Relaxed structures: Sr2Pt4Ga3Sn

In Sr2Pt4Ga3Sn, one Sn atom in 4 was replaced by Ge, Cd or Pb. All runs used one cell of 40 atoms, in which the atoms and the lattice relaxed.

Sr2Pt4Ga3Sn (P-4m2), relaxed in r2SCAN:
{"group": "P-4m2", "cell": {"a": 4.477, "c": 10.275}, "sites": [["Ga", "1c", 0.5, 0.5, 0.5], ["Ga", "2g", 0, 0.5, 0.8819], ["Pt", "1a", 0, 0, 0], ["Pt", "1b", 0.5, 0.5, 0], ["Pt", "2g", 0, 0.5, 0.6377], ["Sn", "1d", 0, 0, 0.5], ["Sr", "2g", 0, 0.5, 0.2395]]}

Sr2Pt4Ga3Sn (P-4m2), relaxed in PBEsol:
{"group": "P-4m2", "cell": {"a": 4.432, "c": 10.291}, "sites": [["Ga", "1c", 0.5, 0.5, 0.5], ["Ga", "2g", 0, 0.5, 0.8805], ["Pt", "1a", 0, 0, 0], ["Pt", "1b", 0.5, 0.5, 0], ["Pt", "2g", 0, 0.5, 0.6385], ["Sn", "1d", 0, 0, 0.5], ["Sr", "2g", 0, 0.5, 0.2397]]}

Sr2Pt4Ga3Sn (P-4m2), relaxed in r2SCAN+SOC:
{"group": "P-4m2", "cell": {"a": 4.45, "c": 10.353}, "sites": [["Ga", "1c", 0.5, 0.5, 0.5], ["Ga", "2g", 0, 0.5, 0.8804], ["Pt", "1a", 0, 0, 0], ["Pt", "1b", 0.5, 0.5, 0], ["Pt", "2g", 0, 0.5, 0.638], ["Sn", "1d", 0, 0, 0.5], ["Sr", "2g", 0, 0.5, 0.2404]]}

Sr2Pt4Ga3Sn (P-4m2), relaxed in HSEsol:
{"group": "P-4m2", "cell": {"a": 4.436, "c": 10.198}, "sites": [["Ga", "1c", 0.5, 0.5, 0.5], ["Ga", "2g", 0, 0.5, 0.8814], ["Pt", "1a", 0, 0, 0], ["Pt", "1b", 0.5, 0.5, 0], ["Pt", "2g", 0, 0.5, 0.6374], ["Sn", "1d", 0, 0, 0.5], ["Sr", "2g", 0, 0.5, 0.2406]]}

Sr2Pt4Ga3Sn (P-4m2), relaxed in HSE06:
{"group": "P-4m2", "cell": {"a": 4.494, "c": 10.242}, "sites": [["Ga", "1c", 0.5, 0.5, 0.5], ["Ga", "2g", 0, 0.5, 0.8824], ["Pt", "1a", 0, 0, 0], ["Pt", "1b", 0.5, 0.5, 0], ["Pt", "2g", 0, 0.5, 0.6367], ["Sn", "1d", 0, 0, 0.5], ["Sr", "2g", 0, 0.5, 0.2399]]}

Ge substituting for Sn in Sr2Pt4Ga3Sn (P-4m2), 1 in 4, relaxed in r2SCAN:
{"group": "I-4m2", "cell": {"a": 8.948, "c": 20.374}, "sites": [["Ga", "8g", 0.2496, 0.2496, 0.5], ["Ga", "8i", 0, 0.25, 0.1893], ["Ga", "8i", 0, 0.2504, 0.6912], ["Ge", "2a", 0, 0, 0], ["Pt", "2c", 0, 0.5, 0.25], ["Pt", "2d", 0, 0.5, 0.75], ["Pt", "4e", 0, 0, 0.2492], ["Pt", "8h", 0.2487, 0.2513, 0.25], ["Pt", "8i", 0, 0.2392, 0.0653], ["Pt", "8i", 0, 0.2509, 0.5684], ["Sn", "2b", 0, 0, 0.5], ["Sn", "4f", 0, 0.5, 0.0021], ["Sr", "8i", 0, 0.2482, 0.8718], ["Sr", "8i", 0, 0.2494, 0.3697]]}

Ge substituting for Sn in Sr2Pt4Ga3Sn (P-4m2), 1 in 4, relaxed in PBEsol:
{"group": "I-4m2", "cell": {"a": 8.858, "c": 20.406}, "sites": [["Ga", "8g", 0.2499, 0.2499, 0.5], ["Ga", "8i", 0, 0.2501, 0.1885], ["Ga", "8i", 0, 0.2502, 0.6905], ["Ge", "2a", 0, 0, 0], ["Pt", "2c", 0, 0.5, 0.25], ["Pt", "2d", 0, 0.5, 0.75], ["Pt", "4e", 0, 0, 0.2492], ["Pt", "8h", 0.2487, 0.2513, 0.25], ["Pt", "8i", 0, 0.2387, 0.0658], ["Pt", "8i", 0, 0.2511, 0.5687], ["Sn", "2b", 0, 0, 0.5], ["Sn", "4f", 0, 0.5, 0.0024], ["Sr", "8i", 0, 0.2488, 0.8718], ["Sr", "8i", 0, 0.2493, 0.3698]]}

Ge substituting for Sn in Sr2Pt4Ga3Sn (P-4m2), 1 in 4, relaxed in HSEsol:
{"group": "I-4m2", "cell": {"a": 8.868, "c": 20.211}, "sites": [["Ga", "8g", 0.2495, 0.2495, 0.5], ["Ga", "8i", 0, 0.25, 0.189], ["Ga", "8i", 0, 0.2504, 0.6911], ["Ge", "2a", 0, 0, 0], ["Pt", "2c", 0, 0.5, 0.25], ["Pt", "2d", 0, 0.5, 0.75], ["Pt", "4e", 0, 0, 0.2491], ["Pt", "8h", 0.2483, 0.2517, 0.25], ["Pt", "8i", 0, 0.2393, 0.0651], ["Pt", "8i", 0, 0.2509, 0.5682], ["Sn", "2b", 0, 0, 0.5], ["Sn", "4f", 0, 0.5, 0.0022], ["Sr", "8i", 0, 0.2484, 0.8721], ["Sr", "8i", 0, 0.2493, 0.3701]]}

Ge substituting for Sn in Sr2Pt4Ga3Sn (P-4m2), 1 in 4, relaxed in HSE06:
{"group": "I-4m2", "cell": {"a": 8.986, "c": 20.293}, "sites": [["Ga", "8g", 0.2493, 0.2493, 0.5], ["Ga", "8i", 0, 0.25, 0.1895], ["Ga", "8i", 0, 0.2504, 0.6916], ["Ge", "2a", 0, 0, 0], ["Pt", "2c", 0, 0.5, 0.25], ["Pt", "2d", 0, 0.5, 0.75], ["Pt", "4e", 0, 0, 0.2491], ["Pt", "8h", 0.2483, 0.2517, 0.25], ["Pt", "8i", 0, 0.2393, 0.0646], ["Pt", "8i", 0, 0.2509, 0.5679], ["Sn", "2b", 0, 0, 0.5], ["Sn", "4f", 0, 0.5, 0.0021], ["Sr", "8i", 0, 0.2482, 0.8719], ["Sr", "8i", 0, 0.2492, 0.3697]]}

Cd substituting for Sn in Sr2Pt4Ga3Sn (P-4m2), 1 in 4, relaxed in r2SCAN:
{"group": "I-4m2", "cell": {"a": 8.92, "c": 20.692}, "sites": [["Cd", "2a", 0, 0, 0], ["Ga", "8g", 0.247, 0.247, 0], ["Ga", "8i", 0, 0.2494, 0.1912], ["Ga", "8i", 0, 0.2499, 0.6906], ["Pt", "2c", 0, 0.5, 0.25], ["Pt", "2d", 0, 0.5, 0.75], ["Pt", "4e", 0, 0, 0.2502], ["Pt", "8h", 0.2494, 0.2506, 0.75], ["Pt", "8i", 0, 0.2487, 0.5696], ["Pt", "8i", 0, 0.2566, 0.0703], ["Sn", "2b", 0, 0, 0.5], ["Sn", "4f", 0, 0.5, 0.5025], ["Sr", "8i", 0, 0.2484, 0.8698], ["Sr", "8i", 0, 0.25, 0.3701]]}

Cd substituting for Sn in Sr2Pt4Ga3Sn (P-4m2), 1 in 4, relaxed in PBEsol:
{"group": "I-4m2", "cell": {"a": 8.801, "c": 20.833}, "sites": [["Cd", "2a", 0, 0, 0], ["Ga", "8g", 0.2466, 0.2466, 0], ["Ga", "8i", 0, 0.2493, 0.1903], ["Ga", "8i", 0, 0.2502, 0.6895], ["Pt", "2c", 0, 0.5, 0.25], ["Pt", "2d", 0, 0.5, 0.75], ["Pt", "4e", 0, 0, 0.2504], ["Pt", "8h", 0.2493, 0.2507, 0.75], ["Pt", "8i", 0, 0.2489, 0.5699], ["Pt", "8i", 0, 0.256, 0.071], ["Sn", "2b", 0, 0, 0.5], ["Sn", "4f", 0, 0.5, 0.5019], ["Sr", "8i", 0, 0.2481, 0.8702], ["Sr", "8i", 0, 0.2499, 0.3702]]}

Cd substituting for Sn in Sr2Pt4Ga3Sn (P-4m2), 1 in 4, relaxed in HSEsol:
{"group": "I-4m2", "cell": {"a": 8.824, "c": 20.595}, "sites": [["Cd", "2a", 0, 0, 0], ["Ga", "8g", 0.2476, 0.2476, 0], ["Ga", "8i", 0, 0.2494, 0.1907], ["Ga", "8i", 0, 0.2497, 0.6901], ["Pt", "2c", 0, 0.5, 0.25], ["Pt", "2d", 0, 0.5, 0.75], ["Pt", "4e", 0, 0, 0.25], ["Pt", "8h", 0.2494, 0.2506, 0.75], ["Pt", "8i", 0, 0.2485, 0.5697], ["Pt", "8i", 0, 0.257, 0.0704], ["Sn", "2b", 0, 0, 0.5], ["Sn", "4f", 0, 0.5, 0.5027], ["Sr", "8i", 0, 0.2487, 0.8704], ["Sr", "8i", 0, 0.2498, 0.3708]]}

Cd substituting for Sn in Sr2Pt4Ga3Sn (P-4m2), 1 in 4, relaxed in HSE06:
{"group": "I-4m2", "cell": {"a": 8.95, "c": 20.656}, "sites": [["Cd", "2a", 0, 0, 0], ["Ga", "8g", 0.2476, 0.2476, 0], ["Ga", "8i", 0, 0.2496, 0.1913], ["Ga", "8i", 0, 0.2496, 0.6908], ["Pt", "2c", 0, 0.5, 0.25], ["Pt", "2d", 0, 0.5, 0.75], ["Pt", "4e", 0, 0, 0.25], ["Pt", "8h", 0.2493, 0.2507, 0.75], ["Pt", "8i", 0, 0.2484, 0.5694], ["Pt", "8i", 0, 0.2577, 0.07], ["Sn", "2b", 0, 0, 0.5], ["Sn", "4f", 0, 0.5, 0.5029], ["Sr", "8i", 0, 0.2488, 0.8698], ["Sr", "8i", 0, 0.2499, 0.3704]]}

Pb substituting for Sn in Sr2Pt4Ga3Sn (P-4m2), 1 in 4, relaxed in r2SCAN:
{"group": "I-4m2", "cell": {"a": 8.966, "c": 20.606}, "sites": [["Ga", "8g", 0.2481, 0.2481, 0.5], ["Ga", "8i", 0, 0.2499, 0.6911], ["Ga", "8i", 0, 0.2501, 0.1918], ["Pb", "2a", 0, 0, 0], ["Pt", "2c", 0, 0.5, 0.25], ["Pt", "2d", 0, 0.5, 0.75], ["Pt", "4e", 0, 0, 0.25], ["Pt", "8h", 0.2494, 0.2506, 0.75], ["Pt", "8i", 0, 0.2492, 0.5694], ["Pt", "8i", 0, 0.2567, 0.0703], ["Sn", "2b", 0, 0, 0.5], ["Sn", "4f", 0, 0.5, 0.5016], ["Sr", "8i", 0, 0.2499, 0.8692], ["Sr", "8i", 0, 0.2504, 0.3696]]}

Pb substituting for Sn in Sr2Pt4Ga3Sn (P-4m2), 1 in 4, relaxed in PBEsol:
{"group": "I-4m2", "cell": {"a": 8.879, "c": 20.631}, "sites": [["Ga", "8g", 0.2484, 0.2484, 0.5], ["Ga", "8i", 0, 0.2499, 0.6905], ["Ga", "8i", 0, 0.2501, 0.191], ["Pb", "2a", 0, 0, 0], ["Pt", "2c", 0, 0.5, 0.25], ["Pt", "2d", 0, 0.5, 0.75], ["Pt", "4e", 0, 0, 0.25], ["Pt", "8h", 0.2495, 0.2505, 0.75], ["Pt", "8i", 0, 0.2491, 0.5698], ["Pt", "8i", 0, 0.2567, 0.0707], ["Sn", "2b", 0, 0, 0.5], ["Sn", "4f", 0, 0.5, 0.5016], ["Sr", "8i", 0, 0.2499, 0.8692], ["Sr", "8i", 0, 0.2504, 0.3697]]}

Pb substituting for Sn in Sr2Pt4Ga3Sn (P-4m2), 1 in 4, relaxed in r2SCAN+SOC:
{"group": "I-4m2", "cell": {"a": 8.92, "c": 20.72}, "sites": [["Ga", "8g", 0.248, 0.248, 0.5], ["Ga", "8i", 0, 0.25, 0.6905], ["Ga", "8i", 0, 0.2501, 0.1909], ["Pb", "2a", 0, 0, 0], ["Pt", "2c", 0, 0.5, 0.25], ["Pt", "2d", 0, 0.5, 0.75], ["Pt", "4e", 0, 0, 0.25], ["Pt", "8h", 0.2496, 0.2504, 0.75], ["Pt", "8i", 0, 0.2492, 0.5695], ["Pt", "8i", 0, 0.2564, 0.0703], ["Sn", "2b", 0, 0, 0.5], ["Sn", "4f", 0, 0.5, 0.5014], ["Sr", "8i", 0, 0.2496, 0.8698], ["Sr", "8i", 0, 0.2505, 0.37]]}

Pb substituting for Sn in Sr2Pt4Ga3Sn (P-4m2), 1 in 4, relaxed in HSEsol:
{"group": "I-4m2", "cell": {"a": 8.885, "c": 20.438}, "sites": [["Ga", "8g", 0.2484, 0.2484, 0.5], ["Ga", "8i", 0, 0.2499, 0.6908], ["Ga", "8i", 0, 0.2501, 0.1914], ["Pb", "2a", 0, 0, 0], ["Pt", "2c", 0, 0.5, 0.25], ["Pt", "2d", 0, 0.5, 0.75], ["Pt", "4e", 0, 0, 0.25], ["Pt", "8h", 0.2495, 0.2505, 0.75], ["Pt", "8i", 0, 0.2493, 0.5692], ["Pt", "8i", 0, 0.2561, 0.0701], ["Sn", "2b", 0, 0, 0.5], ["Sn", "4f", 0, 0.5, 0.5014], ["Sr", "8i", 0, 0.2499, 0.8698], ["Sr", "8i", 0, 0.2505, 0.3701]]}

Pb substituting for Sn in Sr2Pt4Ga3Sn (P-4m2), 1 in 4, relaxed in HSE06:
{"group": "I-4m2", "cell": {"a": 9.001, "c": 20.537}, "sites": [["Ga", "8g", 0.2484, 0.2484, 0.5], ["Ga", "8i", 0, 0.2499, 0.6913], ["Ga", "8i", 0, 0.2502, 0.1919], ["Pb", "2a", 0, 0, 0], ["Pt", "2c", 0, 0.5, 0.25], ["Pt", "2d", 0, 0.5, 0.75], ["Pt", "4e", 0, 0, 0.25], ["Pt", "8h", 0.2494, 0.2506, 0.75], ["Pt", "8i", 0, 0.2492, 0.5688], ["Pt", "8i", 0, 0.2563, 0.0698], ["Sn", "2b", 0, 0, 0.5], ["Sn", "4f", 0, 0.5, 0.5015], ["Sr", "8i", 0, 0.2501, 0.8694], ["Sr", "8i", 0, 0.2505, 0.3698]]}
